Relaxed structures: GeSi4C5

In GeSi4C5, every Ge atom was replaced by Zr or Pb. Each began in the structure of GeSi4C5, and the atoms and the lattice relaxed within its symmetry.

PbSi4C5 (R3m), relaxed in PBE:
{"group": "R3m", "cell": {"a": 3.215, "c": 40.041}, "sites": [["C", "3a", 0, 0, 0.1419], ["C", "3a", 0, 0, 0.3905], ["C", "3a", 0, 0, 0.5998], ["C", "3a", 0, 0, 0.8701], ["C", "3a", 0, 0, 0.9958], ["Pb", "3a", 0, 0, 0.0839], ["Si", "3a", 0, 0, 0.3445], ["Si", "3a", 0, 0, 0.5523], ["Si", "3a", 0, 0, 0.8227], ["Si", "3a", 0, 0, 0.9485]]}

ZrSi4C5 (R3m), held on the lattice of GeSi4C5, relaxed in PBE:
{"group": "R3m", "cell": {"a": 3.125, "c": 38.416}, "sites": [["C", "3a", 0, 0, 0.0033], ["C", "3a", 0, 0, 0.1298], ["C", "3a", 0, 0, 0.3997], ["C", "3a", 0, 0, 0.6079], ["C", "3a", 0, 0, 0.8593], ["Si", "3a", 0, 0, 0.0518], ["Si", "3a", 0, 0, 0.1785], ["Si", "3a", 0, 0, 0.4483], ["Si", "3a", 0, 0, 0.6551], ["Zr", "3a", 0, 0, 0.9164]]}
